Trigonal Na2MnV3O8 from first principles

Na2MnV3O8 was modelled from Li2MnV3O8 (R3) by replacing Li by Na.

How was it computed?
The geometry is from PBE (VASP, 520 eV cutoff) under symmetry constraints. Single-point runs followed with LAK (VASP). Values from the machine-learned potential SevenNet-0 follow a separate relaxation.

Computing times, on virtual CPUs of a shared server
Method | k-points | One run
PBE (VASP) | 7×7×7 | 3.2 min on 12 CPUs
LAK (VASP) | 7×7×7 | 8.9 min on 16 CPUs
SevenNet-0 | n/a | under 1 s on 1 CPU
One run is the wall time to compute the 14-atom cell from scratch, at fixed geometry with those k-points, plus any analysis of its bands, orbitals and charges, which differs between methods.

The relaxed crystal lies within 0.1 Å of the higher symmetry R3m. In a test of crystals so near a higher symmetry, about one in twenty had stopped over 1 meV per atom short of its minimum. The formation energy's elemental references include antiferromagnetic fcc Mn. Bulk Na2MnV3O8 was computed with parallel spins. At its relaxed geometry under PBE, one antiparallel start ends about 35 meV per magnetic atom lower, so the moment, gap and stability given are not the ground state's.

What does the calculation predict?
Band gap (eV): PBE gives 0.26, LAK gives 0.41
Formation energy (eV/atom): PBE gives −2.090
Spin moment per atom (μB): PBE gives 0.57, LAK gives 0.57
Volume per atom (Å³): PBE gives 11.49, SevenNet-0 gives 11.95
Bulk modulus (GPa): SevenNet-0 gives 95

The PBE gap is so narrow that the bands may be crossed or inverted.

What is known of its stability?
At 0 K, SevenNet-0 finds no imaginary vibration at the zone centre.

Where are the atoms?
Trigonal, R3 (No. 146, hexagonal axes), with a = 5.846 Å, c = 16.304 Å
Na 3a (0, 0, 0.1342), 3a (0, 0, 0.4962)
O 3a (0, 0, 0.2704), 9b (0.1812, 0.3613, 0.0577), 9b (0.0229, 0.5108, 0.2639), 3a (0, 0, 0.7444)
V 9b (0.5007, 0.0078, 0.0018)
Mn 3a (0, 0, 0.8821)

Mn has 4 O at 1.97 to 2.25 Å; V has 6 O at 1.87 to 2.06 Å.